Monoclinic Y2ScN2 from first principles

This crystal was built from Sc3N2 (P-3m1) by replacing 66.7% of the Sc by Y in an ordered pattern.

The geometry is from r2SCAN (our DFT code, 500 eV cutoff) under symmetry constraints. Values from the hybrid HSE06 (our DFT code), PBEsol (our DFT code) and the machine-learned potential PET-OMat-S follow a separate relaxation.

Computing times, on virtual CPUs of a shared AMD EPYC server
Method | k-points | One run
r2SCAN (our DFT code) | 10×10×10 | 3.3 min on 2 CPUs
PBEsol (our DFT code) | 10×10×10 | 3.1 min on 1 CPU
r2SCAN+rVV10 (our DFT code) | 10×10×10 | 2.2 min on 2 CPUs
rMS-RPBEl (VASP) | 10×10×10 | not given
HSE06 (our DFT code) | 10×10×10 | 2.4 min on 16 CPUs
PET-OMat-S | n/a | under 1 s on 1 CPU
One run is the wall time to compute the 10-atom cell from scratch, at fixed geometry with those k-points, plus any analysis of its bands, orbitals and charges, which differs between methods.

HSE06 tends to make a metal's bands too wide and its moments too large, so a GGA is often nearer to measurement. The density of states is a broadened average over interpolated bands, and can be 20% or more from the value at the Fermi level itself.

The crystal is monoclinic (Cm). Its primitive cell in extended XYZ format, in Å:
10
Lattice="-1.7026 2.9489 0 5.1056 2.9477 -0.0027 3.4073 0.0013 -8.4783" pbc="T T T"
N 3.427 3.944 -1.455
N 1.688 0.974 -1.441
N 3.449 1.991 -7.098
N 5.064 4.89 -7.156
Y 1.706 2.951 -8.474
Y 3.421 3.941 -5.82
Y 6.79 3.92 -5.797
Y 3.396 1.961 -2.661
Sc 5.103 2.946 -8.461
Sc 0.01 1.972 -2.519

Property | r2SCAN | HSE06 | PBEsol | PET-OMat-S
Formation energy (eV/atom) | −1.572 | −1.476 | −1.502 | −1.428
Volume per atom (Å³) | 17.02 | 16.87 | 16.57 | 17.05
Bulk modulus (GPa) | n/a | n/a | 108 | 98
Density of states within 0.4 eV of E_F (states/eV per atom) | 0.37 | 0.27 | 0.44 | n/a
Shear modulus (GPa) | n/a | n/a | 58 | 51
Debye temperature from elasticity (K) | n/a | n/a | 441 | 415

It has no band gap in r2SCAN, and the states at the Fermi level are mainly Y d and Sc d. It has none in HSE06 either.

At 0 K, r2SCAN finds no imaginary vibration at the zone centre. Its r2SCAN energy of mixing from Sc3N2 and Y3N2 in the P-3m1 structure is +57 meV/atom.